Relaxed structures: MgRh3B

In MgRh3B, every Rh atom was replaced by Cu or Au. Each began in the structure of MgRh3B, and the atoms and the lattice relaxed within its symmetry.

MgRh3B (Amm2), relaxed in TM (VASP):
{"group": "Amm2", "cell": {"a": 2.875, "b": 5.608, "c": 8.143}, "sites": [["B", "2a", 0, 0, 0.2911], ["Mg", "2a", 0, 0, 0.0006], ["Rh", "2a", 0, 0, 0.5346], ["Rh", "4e", 0.5, 0.2415, 0.7632]]}

MgRh3B (Amm2), relaxed in HSE06 (our DFT code):
{"group": "Amm2", "cell": {"a": 2.886, "b": 5.576, "c": 8.105}, "sites": [["B", "2a", 0, 0, 0.295], ["Mg", "2a", 0, 0, 0.9985], ["Rh", "2a", 0, 0, 0.5347], ["Rh", "4e", 0.5, 0.2436, 0.7623]]}

MgRh3B (Amm2), relaxed in HISS (our DFT code):
{"group": "Amm2", "cell": {"a": 2.88, "b": 5.552, "c": 8.08}, "sites": [["B", "2a", 0, 0, 0.2961], ["Mg", "2a", 0, 0, 0.9982], ["Rh", "2a", 0, 0, 0.534], ["Rh", "4e", 0.5, 0.2439, 0.7622]]}

MgCu3B (Amm2), unstable to distortion according to a learned potential, relaxed in PBEsol (our DFT code):
{"group": "Amm2", "cell": {"a": 3.381, "b": 5.038, "c": 7.192}, "sites": [["B", "2a", 0, 0, 0.3005], ["Cu", "2a", 0, 0, 0.5812], ["Cu", "4e", 0.5, 0.2347, 0.2513], ["Mg", "2a", 0, 0, 0.9685]]}

MgCu3B (Amm2), unstable to distortion according to a learned potential, relaxed in TM (VASP):
{"group": "Amm2", "cell": {"a": 3.385, "b": 5.027, "c": 7.141}, "sites": [["B", "2a", 0, 0, 0.2983], ["Cu", "2a", 0, 0, 0.5812], ["Cu", "4e", 0.5, 0.2353, 0.2524], ["Mg", "2a", 0, 0, 0.9685]]}

MgCu3B (Amm2), unstable to distortion according to a learned potential, relaxed in HSE06 (our DFT code):
{"group": "Amm2", "cell": {"a": 3.403, "b": 5.151, "c": 7.261}, "sites": [["B", "2a", 0, 0, 0.2979], ["Cu", "2a", 0, 0, 0.5793], ["Cu", "4e", 0.5, 0.233, 0.2538], ["Mg", "2a", 0, 0, 0.968]]}

MgCu3B (Amm2), unstable to distortion according to a learned potential, relaxed in HISS (our DFT code):
{"group": "Amm2", "cell": {"a": 3.405, "b": 5.138, "c": 7.242}, "sites": [["B", "2a", 0, 0, 0.2973], ["Cu", "2a", 0, 0, 0.5798], ["Cu", "4e", 0.5, 0.2325, 0.2542], ["Mg", "2a", 0, 0, 0.9674]]}

MgAu3B (Amm2), unstable to distortion according to a learned potential, relaxed in PBEsol (our DFT code):
{"group": "Amm2", "cell": {"a": 3.475, "b": 5.554, "c": 8.405}, "sites": [["Au", "2a", 0, 0, 0.5523], ["Au", "4e", 0.5, 0.2459, 0.2562], ["B", "2a", 0, 0, 0.3055], ["Mg", "2a", 0, 0, 0.9825]]}

MgAu3B (Amm2), unstable to distortion according to a learned potential, relaxed in TM (VASP):
{"group": "Amm2", "cell": {"a": 3.493, "b": 5.609, "c": 8.209}, "sites": [["Au", "2a", 0, 0, 0.551], ["Au", "4e", 0.5, 0.2465, 0.2601], ["B", "2a", 0, 0, 0.2969], ["Mg", "2a", 0, 0, 0.9847]]}

MgAu3B (Amm2), unstable to distortion according to a learned potential, relaxed in HSE06 (our DFT code):
{"group": "Amm2", "cell": {"a": 3.572, "b": 5.613, "c": 8.235}, "sites": [["Au", "2a", 0, 0, 0.5536], ["Au", "4e", 0.5, 0.2445, 0.2588], ["B", "2a", 0, 0, 0.3005], ["Mg", "2a", 0, 0, 0.9811]]}

MgAu3B (Amm2), unstable to distortion according to a learned potential, relaxed in HISS (our DFT code):
{"group": "Amm2", "cell": {"a": 3.584, "b": 5.613, "c": 8.168}, "sites": [["Au", "2a", 0, 0, 0.5549], ["Au", "4e", 0.5, 0.2436, 0.2589], ["B", "2a", 0, 0, 0.3001], ["Mg", "2a", 0, 0, 0.98]]}

MgAu3B (Amm2), held on the lattice of MgRh3B, relaxed in r2SCAN (our DFT code):
{"group": "Amm2", "cell": {"a": 2.889, "b": 5.602, "c": 8.165}, "sites": [["Au", "2a", 0, 0, 0.5317], ["Au", "4e", 0.5, 0.2335, 0.7688], ["B", "2a", 0, 0, 0.2813], ["Mg", "2a", 0, 0, 0.0023]]}

MgAu3B (Amm2), held on the lattice of MgRh3B, relaxed in PBEsol (our DFT code):
{"group": "Amm2", "cell": {"a": 2.862, "b": 5.588, "c": 8.148}, "sites": [["Au", "2a", 0, 0, 0.5311], ["Au", "4e", 0.5, 0.2329, 0.7686], ["B", "2a", 0, 0, 0.281], ["Mg", "2a", 0, 0, 0.0034]]}

MgAu3B (Amm2), held on the lattice of MgRh3B, relaxed in TM (VASP):
{"group": "Amm2", "cell": {"a": 2.876, "b": 5.607, "c": 8.143}, "sites": [["Au", "2a", 0, 0, 0.5307], ["Au", "4e", 0.5, 0.2329, 0.7702], ["B", "2a", 0, 0, 0.2783], ["Mg", "2a", 0, 0, 0.0034]]}

MgAu3B (Amm2), held on the lattice of MgRh3B, relaxed in HSE06 (our DFT code):
{"group": "Amm2", "cell": {"a": 2.886, "b": 5.576, "c": 8.105}, "sites": [["Au", "2a", 0, 0, 0.5318], ["Au", "4e", 0.5, 0.2346, 0.7697], ["B", "2a", 0, 0, 0.2794], ["Mg", "2a", 0, 0, 0.0021]]}

MgAu3B (Amm2), held on the lattice of MgRh3B, relaxed in HISS (our DFT code):
{"group": "Amm2", "cell": {"a": 2.88, "b": 5.552, "c": 8.081}, "sites": [["Au", "2a", 0, 0, 0.5319], ["Au", "4e", 0.5, 0.2355, 0.7699], ["B", "2a", 0, 0, 0.2791], ["Mg", "2a", 0, 0, 0.0019]]}
